Relaxed structures: NiAg

A uniaxial stress strained NiAg along [0001]. Positive strain is tensile. Indices refer to the conventional cell of the ordered crystal (R-3m). On the cubic axes of the simpler crystal in which Ni and Ag aren't told apart, [0001] is of the type <111>. The atoms and the rest of the lattice relaxed, so that the only stress is the imposed one.

NiAg (R-3m), +0.5% uniaxial strain along [0001], relaxed in PBEsol (VASP):
{"group": "R-3m", "cell": {"a": 2.686, "c": 13.02}, "sites": [["Ag", "3b", 0, 0, 0.5], ["Ni", "3a", 0, 0, 0]]}

NiAg (R-3m), +1% uniaxial strain along [0001], relaxed in PBEsol (VASP):
{"group": "R-3m", "cell": {"a": 2.683, "c": 13.085}, "sites": [["Ag", "3b", 0, 0, 0.5], ["Ni", "3a", 0, 0, 0]]}

NiAg (R-3m), +1.5% uniaxial strain along [0001], relaxed in PBEsol (VASP):
{"group": "R-3m", "cell": {"a": 2.68, "c": 13.15}, "sites": [["Ag", "3b", 0, 0, 0.5], ["Ni", "3a", 0, 0, 0]]}

NiAg (R-3m), +1.5% uniaxial strain along [0001], relaxed in PBE (CP2K):
{"group": "R-3m", "cell": {"a": 2.732, "c": 13.446}, "sites": [["Ag", "3b", 0, 0, 0.5], ["Ni", "3a", 0, 0, 0]]}

NiAg (R-3m), +1.5% uniaxial strain along [0001], other dimensions held, relaxed in PBEsol (VASP):
{"group": "R-3m", "cell": {"a": 2.69, "c": 13.15}, "sites": [["Ag", "3b", 0, 0, 0.5], ["Ni", "3a", 0, 0, 0]]}
